Relaxed structures: BaIrRhO6

Hydrostatic pressure was applied to BaIrRhO6. The atoms and the lattice relaxed at each pressure.

BaIrRhO6 (P312), relaxed in optPBE-vdW (VASP):
{"group": "P312", "cell": {"a": 5.349, "c": 5.544}, "sites": [["Ba", "1a", 0, 0, 0], ["Ir", "1f", "2/3", "1/3", 0.5], ["O", "6l", 0.3951, 0.0029, 0.6968], ["Rh", "1d", "1/3", "2/3", 0.5]]}

BaIrRhO6 (P312), at 2 GPa, relaxed in r2SCAN (VASP):
{"group": "P312", "cell": {"a": 5.274, "c": 5.458}, "sites": [["Ba", "1a", 0, 0, 0], ["Ir", "1f", "2/3", "1/3", 0.5], ["O", "6l", 0.3969, 0.0026, 0.6983], ["Rh", "1d", "1/3", "2/3", 0.5]]}

BaIrRhO6 (P312), at 2 GPa, relaxed in PBEsol (VASP):
{"group": "P312", "cell": {"a": 5.262, "c": 5.375}, "sites": [["Ba", "1a", 0, 0, 0], ["Ir", "1f", "2/3", "1/3", 0.5], ["O", "6l", 0.395, 0.002, 0.6998], ["Rh", "1d", "1/3", "2/3", 0.5]]}

BaIrRhO6 (P312), at 2 GPa, relaxed in optPBE-vdW (VASP):
{"group": "P312", "cell": {"a": 5.333, "c": 5.44}, "sites": [["Ba", "1a", 0, 0, 0], ["Ir", "1f", "2/3", "1/3", 0.5], ["O", "6l", 0.3958, 0.0028, 0.7006], ["Rh", "1d", "1/3", "2/3", 0.5]]}

BaIrRhO6 (P312), at 4 GPa, relaxed in r2SCAN (VASP):
{"group": "P312", "cell": {"a": 5.261, "c": 5.367}, "sites": [["Ba", "1a", 0, 0, 0], ["Ir", "1f", "2/3", "1/3", 0.5], ["O", "6l", 0.3977, 0.0025, 0.7018], ["Rh", "1d", "1/3", "2/3", 0.5]]}

BaIrRhO6 (P312), at 4 GPa, relaxed in PBEsol (VASP):
{"group": "P312", "cell": {"a": 5.249, "c": 5.283}, "sites": [["Ba", "1a", 0, 0, 0], ["Ir", "1f", "2/3", "1/3", 0.5], ["O", "6l", 0.3957, 0.0018, 0.7034], ["Rh", "1d", "1/3", "2/3", 0.5]]}

BaIrRhO6 (P312), at 4 GPa, relaxed in optPBE-vdW (VASP):
{"group": "P312", "cell": {"a": 5.32, "c": 5.342}, "sites": [["Ba", "1a", 0, 0, 0], ["Ir", "1f", "2/3", "1/3", 0.5], ["O", "6l", 0.3966, 0.0026, 0.7043], ["Rh", "1d", "1/3", "2/3", 0.5]]}

BaIrRhO6 (P312), at 8 GPa, relaxed in r2SCAN (VASP):
{"group": "P312", "cell": {"a": 5.24, "c": 5.2}, "sites": [["Ba", "1a", 0, 0, 0], ["Ir", "1f", "2/3", "1/3", 0.5], ["O", "6l", 0.3994, 0.0022, 0.7085], ["Rh", "1d", "1/3", "2/3", 0.5]]}

BaIrRhO6 (P312), at 8 GPa, relaxed in PBEsol (VASP):
{"group": "P312", "cell": {"a": 5.23, "c": 5.112}, "sites": [["Ba", "1a", 0, 0, 0], ["Ir", "1f", "2/3", "1/3", 0.5], ["O", "6l", 0.3975, 0.0016, 0.7104], ["Rh", "1d", "1/3", "2/3", 0.5]]}

BaIrRhO6 (P312), at 8 GPa, relaxed in optPBE-vdW (VASP):
{"group": "P312", "cell": {"a": 5.298, "c": 5.164}, "sites": [["Ba", "1a", 0, 0, 0], ["Ir", "1f", "2/3", "1/3", 0.5], ["O", "6l", 0.3984, 0.0023, 0.7115], ["Rh", "1d", "1/3", "2/3", 0.5]]}
